InGa3Sb4 (Pm-3m)

This crystal was modelled from InSb (Fm-3m) by replacing 75% of the In by Ga in an ordered pattern.

Method
VASP relaxed the cell in r2SCAN, with PBE PAW potentials (Ga_d, In_d, Sb), a 450 eV cutoff, Gaussian smearing of 0.1 eV. A copy was also relaxed with PBEsol (VASP) and the machine-learned potential SevenNet-0.

Computing times, on virtual CPUs of a shared Intel Xeon server
Method | k-points | One run
r2SCAN (VASP) | 7×7×7 | 2.5 min on 1 CPU
PBEsol (VASP) | 7×7×7 | 72 s on 1 CPU
LAK (VASP) | 7×7×7 | 6 min on 1 CPU
SevenNet-0 | n/a | under 1 s on 1 CPU
One run is the wall time to compute the 8-atom cell from scratch, at fixed geometry with those k-points, plus any analysis of its bands, orbitals and charges, which differs between methods.

A machine-learned potential finds that this structure, once disturbed, distorts and gains at least 36 meV per atom. The density of states is a broadened average over interpolated bands, and can be 20% or more from the value at the Fermi level itself.

Properties
Formation energy (eV/atom): r2SCAN gives 0.059, PBEsol gives 0.044, SevenNet-0 gives 0.024
Volume per atom (Å³): r2SCAN gives 24.91, PBEsol gives 24.32, SevenNet-0 gives 25.68
Bulk modulus (GPa): SevenNet-0 gives 47
Density of states within 0.4 eV of E_F (states/eV per atom): r2SCAN gives 0.53, PBEsol gives 0.54

It has no band gap in r2SCAN.

Stability
At 0 K, SevenNet-0 finds no imaginary vibration in a supercell of 64 atoms. In r2SCAN it is unstable against its elements.

Structure
data_InGa3Sb4
_symmetry_space_group_name_H-M 'Pm-3m'
_symmetry_Int_Tables_number 221
_cell_length_a 5.841
_cell_length_b 5.841
_cell_length_c 5.841
_cell_angle_alpha 90
_cell_angle_beta 90
_cell_angle_gamma 90
loop_
_atom_site_label
_atom_site_fract_x
_atom_site_fract_y
_atom_site_fract_z
Ga1 0 0 0.5
In1 0.5 0.5 0.5
Sb1 0 0.5 0.5
Sb2 0 0 0